Magnetic moments of Mo4Mn2C (Fd-3m)

The starting structure is that of W4Ni2C (Fd-3m), with Ni replaced by Mn, and W replaced by Mo.

Method
VASP relaxed the atoms and the lattice in PBE, with PBE PAW potentials (C, Mn_pv, Mo_pv), a 520 eV cutoff, Gaussian smearing of 0.1 eV and 4×4×4 k-points along the computed cell's own vectors. The spins are collinear and spin–orbit coupling is left out, so no moment has an orbital part. An atom's moment is the part within a sphere round it, so the atoms' moments needn't add up to the cell's. In a test, such moments on V to Ni lay typically 0.2 to 0.4 μB from measured ordered moments. In a test, a search of spin orders like the one below ended with antiparallel spins for three in four known antiferromagnets, and with parallel ones for seven in eight ferromagnets.

Computing times, on virtual CPUs of a shared Intel Xeon server
Method | k-points | Work | Runs | Total CPU time
PBE (VASP) | 4×4×4 | 1 cell of 28 atoms, relaxed | 5 | 4.2 h
A total includes any relaxation, mostly from another method's geometry, and further runs for band edges, spin states, other properties or references, whose cells and meshes can differ.

The PBE formation energy is against the pure elements, each relaxed by the same method, and has no fitted corrections. In a test on known compounds, such values lay typically 0.05 eV per atom from measured enthalpies, and over 0.18 in one case of ten. It doesn't show whether the crystal is stable against other compounds.

Results
Net spin moment of the 28-atom cell: PBE gives 8.98 μB
Formation energy: PBE gives −0.020 eV/atom
Volume: PBE gives 13.08 Å³ per atom

In PBE the state given has parallel spins, and no gap or one of under 0.1 eV. Its spins started with sizes of 4 μB on Mn. The crystal was first relaxed from a start with parallel spins, and two other patterns of signs were then tried at that geometry. The first state is the one given. The nearest other had antiparallel spins that cancel, and lay 36 meV per atom of Mn above it. An order that wasn't tried may lie lower. The relaxation kept the symmetry of the atoms and their starting spins. Any distortions of under 0.02 Å were then averaged out.

Structure
The crystal is cubic (Fd-3m). Its 28-atom cell in JSON:
{"lattice_angstrom": [[0.0, 5.6782, 5.6782], [5.6782, 0.0, 5.6782], [5.6782, 5.6782, 0.0]], "species": ["C", "C", "C", "C", "Mn", "Mn", "Mn", "Mn", "Mn", "Mn", "Mn", "Mn", "Mo", "Mo", "Mo", "Mo", "Mo", "Mo", "Mo", "Mo", "Mo", "Mo", "Mo", "Mo", "Mo", "Mo", "Mo", "Mo"], "fractional": [[0.125, 0.125, 0.125], [0.125, 0.125, 0.625], [0.625, 0.125, 0.125], [0.125, 0.625, 0.125], [0.8316, 0.8316, 0.8316], [0.8316, 0.8316, 0.5051], [0.5051, 0.8316, 0.8316], [0.8316, 0.5051, 0.8316], [0.4184, 0.4184, 0.4184], [0.4184, 0.4184, 0.7449], [0.4184, 0.7449, 0.4184], [0.7449, 0.4184, 0.4184], [0.4379, 0.0621, 0.0621], [0.0621, 0.4379, 0.4379], [0.0621, 0.4379, 0.0621], [0.0621, 0.0621, 0.4379], [0.4379, 0.0621, 0.4379], [0.4379, 0.4379, 0.0621], [0.1879, 0.8121, 0.1879], [0.8121, 0.1879, 0.8121], [0.8121, 0.1879, 0.1879], [0.1879, 0.1879, 0.8121], [0.1879, 0.8121, 0.8121], [0.8121, 0.8121, 0.1879], [0.625, 0.625, 0.625], [0.625, 0.625, 0.125], [0.125, 0.625, 0.625], [0.625, 0.125, 0.625]]}

Spin moments in μB, in the same order of atoms:
PBE: 0.00 0.00 0.00 0.00 1.41 1.41 1.41 1.41 1.41 1.41 1.41 1.41 −0.12 −0.12 −0.12 −0.12 −0.12 −0.12 −0.12 −0.12 −0.12 −0.12 −0.12 −0.12 −0.26 −0.26 −0.26 −0.26